Crystal record: WHfO4 (P2/c)

WHfO4 was built from WTiO4 (P2/c; itself made from TiO2 by substitution) by replacing Ti by Hf.

We optimised the atoms and lattice with plane-wave PBE in VASP, keeping the symmetry. We then ran r2SCAN (VASP) on the result. For comparison we relaxed it with the machine-learned potential MACE-MPA-0.

Computing times, on virtual CPUs of a shared server
Method | k-points | One run
PBE (VASP) | 7×6×7 | 2.4 min on 4 CPUs
r2SCAN (VASP) | 7×6×7 | 2.3 min on 16 CPUs
MACE-MPA-0 | n/a | under 1 s on 1 CPU
One run is the wall time to compute the 12-atom cell from scratch, at fixed geometry with those k-points, plus any analysis of its bands, orbitals and charges, which differs between methods.

The density of states is a broadened average over interpolated bands, and can be 20% or more from the value at the Fermi level itself. A review of the runs doubts the density of states, as the average over energy may be far from the value at the Fermi level itself, and can even change the other way.

The crystal is monoclinic (P2/c). Its primitive cell in extended XYZ format, in Å:
12
Lattice="4.9167 0 -0.1691 0 5.7735 0 -0.1899 0 5.0522" pbc="T T T"
O 3.606 3.652 0.387
O 1.011 5.011 4.617
O 3.621 5.011 2.792
O 1.216 3.652 1.97
O 3.511 2.121 2.913
O 1.106 0.763 2.091
O 3.716 0.763 0.266
O 1.121 2.121 4.496
Hf 2.316 3.768 3.705
Hf 2.411 2.006 1.179
W -0.047 5.106 1.263
W -0.142 0.667 3.789

At 0 K, MACE-MPA-0 finds no imaginary vibration in a supercell of 48 atoms.

Formation energy (eV/atom): PBE gives −2.560
Volume per atom (Å³): PBE gives 11.94, MACE-MPA-0 gives 12.47
Bulk modulus (GPa): MACE-MPA-0 gives 172
Density of states within 0.4 eV of E_F (states/eV per atom): PBE gives 0.23, r2SCAN gives 0.14

It has no band gap in PBE, and the states at the Fermi level are mainly W d.